Computed properties of Zn4GeSiO8 (I-4)

The starting structure is that of Zn2SiO4 (I-42d), with half of the Si replaced by Ge in one ordered arrangement.

Method
Structure relaxed by PBE in a DFT program. Also run on that structure: the hybrid HSE03. Relaxed separately: the machine-learned potential MACE-MPA-0+D3(BJ).

Computing times, on virtual CPUs of a shared Intel Xeon (Granite Rapids) server
Method | k-points | One run
PBE | 5×5×5 | 80 s on 1 CPU
r2SCAN | 5×5×5 | 50 s on 1 CPU
HSE03 | 3×3×3 | 89 s on 1 CPU
MACE-MPA-0+D3(BJ) | n/a | under 1 s on 1 CPU
One run is the wall time to compute the 14-atom cell from scratch, at fixed geometry with those k-points, plus any analysis of its bands, orbitals and charges, which differs between methods.

Properties
Property | PBE | HSE03 | MACE-MPA-0+D3(BJ)
Band gap (eV) | 2.24 | 3.81 | n/a
Formation energy (eV/atom) | −1.763 | n/a | −1.962
Volume per atom (Å³) | 12.16 | n/a | 11.99
Bulk modulus (GPa) | 123 | n/a | 125
Harmonic-mean electron mass (m_e) | 0.288 | n/a | n/a
Shear modulus (GPa) | 42 | n/a | 38

In PBE the gap is indirect; the valence edge is mainly O p; the conduction edge is mainly Zn s and O s.

Stability
At 0 K, PBE finds no imaginary vibration at the zone centre.

Structure
The crystal is tetragonal (I-4). Its primitive cell in fractional coordinates:
a, b, c = 6.056, 6.056, 6.056 Å; α, β, γ = 107.41°, 107.41°, 113.67°
O 0.3324 0.1449 0.7785
O 0.8551 0.6335 0.1874
O 0.9058 0.1961 0.3253
O 0.8039 0.1292 0.7097
O 0.4195 0.0942 0.2903
O 0.4461 0.6676 0.8126
O 0.3665 0.5539 0.2215
O 0.8708 0.5805 0.6747
Si 0.75 0.25 0.5
Zn 0.6326 0.7286 0.5982
Zn 0.1304 0.0345 0.4018
Zn 0.9655 0.3674 0.096
Zn 0.2714 0.8696 0.904
Ge 0.5 0.5 0